LaAuSi (I-4m2)

The starting structure is a calculated one from the Alexandria database (agm003146502).

We optimised the atoms and lattice with plane-wave r2SCAN in our DFT code, keeping the symmetry. For comparison we relaxed it with PBEsol (our DFT code).

Computing times, on virtual CPUs of a shared AMD EPYC server
Method | k-points | One run
r2SCAN (our DFT code) | 9×9×9 | 1.8 min on 1 CPU
PBEsol (our DFT code) | 9×9×9 | 57 s on 1 CPU
r2SCAN+D4 (VASP) | 9×9×9 | not given
HSE06 (our DFT code) | 7×7×7 | 61 s on 6 CPUs
One run is the wall time to compute the 6-atom cell from scratch, at fixed geometry with those k-points, plus any analysis of its bands, orbitals and charges, which differs between methods.

The plasma energy is the unscreened one, from the bands' slopes on the Fermi surface, which was sampled on a fine grid of its own, and not on the k-mesh. It is not the plasmon's energy, which is shifted by transitions between bands. Among metals that have been measured, Drude fits to optical data mostly come within 10% of such values for simple and noble metals. They are up to about 40% lower for transition metals and their compounds, and lower still for strongly correlated ones. The mean over directions is a root mean square, and can be far from the value in any one direction: here the values in the basal plane and along c differ by a factor of up to 1.6. Spin-orbit coupling can matter with Au: in tests on metals with 5d elements, it lowered the plasma energy by 5% typically and 17% at most. The resistivity is only the part that phonons cause in a perfect, ordered crystal, by the Boltzmann equation with harmonic phonons and no thermal expansion. In tests, half of 74 compounds measured 1.1 to 2 times r2SCAN's value, or 1.2 to 2.1 times PBEsol's, in part from their defects. A quarter measured more, carbides often several times as much, and a few about a third less than was computed. Spin-orbit coupling is left out, and can matter with Au: in tests with Ta, W, Re, Ir and Pt, leaving it out put the resistivity 4 to 36% low. With a mean free path under about 3 nm a real metal's resistivity begins to saturate. That is left out, and may be why PBEsol puts titanium's and vanadium's about 25% high. Vanadium's is 60% high in r2SCAN, which makes its coupling too strong. The mean over directions is the inverse of the mean conductivity, and is near a polycrystal's value.

Method | Formation energy (eV/atom) | Volume per atom (Å³) | Resistivity from phonons at 300 K (mean over directions), in μΩ cm | Drude plasma energy (mean over directions), in eV
r2SCAN | −0.903 | 23.46 | 81.0 | 2.70
PBEsol | −0.843 | 22.71 | 82.8 | 2.87

It has no band gap in r2SCAN. It has none in HSE06 either. VdW-DF2 in the program VASP disagrees on the volume per atom, giving 25.61 Å³.

At 0 K, r2SCAN finds no imaginary vibration in a supercell of 162 atoms.

The crystal is tetragonal (I-4m2). Its primitive cell in JSON:
{"lattice_angstrom": [[0.0, -4.306, 0.0], [-4.306, 0.0, 0.0], [2.153, -2.153, -7.5923]], "species": ["Si", "Si", "La", "La", "Au", "Au"], "fractional": [[0.6709, 0.8291, 0.6581], [0.8291, 0.6709, 0.3419], [0.0, 0.0, 0.0], [0.25, 0.25, 0.5], [0.4101, 0.5899, 0.1799], [0.5899, 0.4101, 0.8201]]}